Relaxed structures: Sn

In pure Sn, one Sn atom in 32 was replaced by As or In. All runs used one cell of 32 atoms, in which the atoms and the lattice relaxed.

As substituting for Sn in Sn (I4/mmm), 1 in 32, relaxed in PBEsol:
{"group": "I4mm", "cell": {"a": 11.234, "c": 13.379}, "sites": [["As", "2a", 0, 0, 0.0063], ["Sn", "2a", 0, 0, 0.2198], ["Sn", "2a", 0, 0, 0.4733], ["Sn", "2a", 0, 0, 0.7148], ["Sn", "4b", 0, 0.5, 0.2106], ["Sn", "4b", 0, 0.5, 0.459], ["Sn", "8c", 0.2486, 0.2486, 0.1606], ["Sn", "8c", 0.2494, 0.2494, 0.409], ["Sn", "8d", 0, 0.2485, 0.8097], ["Sn", "8d", 0, 0.2488, 0.0567], ["Sn", "8d", 0, 0.2516, 0.3082], ["Sn", "8d", 0, 0.2533, 0.5636]]}

In substituting for Sn in Sn (I4/mmm), 1 in 32, relaxed in PBEsol:
{"group": "I4/mmm", "cell": {"a": 11.275, "c": 13.265}, "sites": [["In", "2b", 0, 0, 0.5], ["Sn", "2a", 0, 0, 0], ["Sn", "4c", 0, 0.5, 0], ["Sn", "4d", 0, 0.5, 0.25], ["Sn", "4e", 0, 0, 0.2521], ["Sn", "8f", 0.25, 0.25, 0.25], ["Sn", "8h", 0.249, 0.249, 0.5], ["Sn", "16n", 0, 0.2487, 0.1241], ["Sn", "16n", 0, 0.2518, 0.3743]]}
